Relaxed structures: K2TlScBr6

Hydrostatic pressure was applied to K2TlScBr6. The atoms and the lattice relaxed at each pressure.

K2TlScBr6 (Fm-3m), at 2 GPa, relaxed in PBEsol (VASP):
{"group": "Fm-3m", "cell": {"a": 11.071}, "sites": [["Br", "24e", 0, 0, 0.2329], ["K", "8c", 0.25, 0.25, 0.25], ["Sc", "4a", 0, 0, 0], ["Tl", "4b", 0, 0, 0.5]]}

K2TlScBr6 (Fm-3m), at 4 GPa, relaxed in PBEsol (VASP):
{"group": "Fm-3m", "cell": {"a": 10.85}, "sites": [["Br", "24e", 0, 0, 0.2346], ["K", "8c", 0.25, 0.25, 0.25], ["Sc", "4a", 0, 0, 0], ["Tl", "4b", 0, 0, 0.5]]}

K2TlScBr6 (Fm-3m), at 8 GPa, relaxed in PBEsol (VASP):
{"group": "Fm-3m", "cell": {"a": 10.539}, "sites": [["Br", "24e", 0, 0, 0.2366], ["K", "8c", 0.25, 0.25, 0.25], ["Sc", "4a", 0, 0, 0], ["Tl", "4b", 0, 0, 0.5]]}
